Relaxed structures: Ni2STe

Sheets with different numbers of (0001) layers were taken from layered Ni2STe, stacked as in the bulk. Indices refer to the conventional cell of the ordered crystal (R3m). Each sheet stands free in vacuum, and its atoms and in-plane lattice relaxed.

A sheet of Ni2STe (R3m), 1 layer, unstable to distortion according to a learned potential, relaxed in PBE+D3(BJ) (VASP):
4
Lattice="3.5527 0 0 -1.7764 3.0767 0 0 0 16.3729" pbc="T T F"
Te 0 0 6.428
Ni 0 2.051 7.874
Ni 1.776 1.026 9.279
S 0 0 9.85

A sheet of Ni2STe (R3m), 2 layers, relaxed in PBE+D3(BJ) (VASP):
8
Lattice="3.5647 0 0 -1.7824 3.0871 0 0 0 22.3602" pbc="T T F"
Te 0 0 6.444
Ni 0 2.058 7.843
Ni 1.782 1.029 9.193
S 0 0 9.906
Te 0 2.058 12.471
Ni 1.782 1.029 13.865
Ni 0 0 15.271
S 0 2.058 15.819

A sheet of Ni2STe (R3m), 4 layers, relaxed in PBE+D3(BJ) (VASP):
16
Lattice="3.5713 0 0 -1.7856 3.0928 0 0 0 34.3347" pbc="T T F"
Te 0 0 6.442
Ni 0 2.062 7.843
Ni 1.786 1.031 9.192
S 0 0 9.879
Te 0 2.062 12.477
Ni 1.786 1.031 13.832
Ni 0 0 15.181
S 0 2.062 15.863
Te 1.786 1.031 18.481
Ni 0 0 19.837
Ni 0 2.062 21.184
S 1.786 1.031 21.874
Te 0 0 24.452
Ni 0 2.062 25.848
Ni 1.786 1.031 27.256
S 0 0 27.779
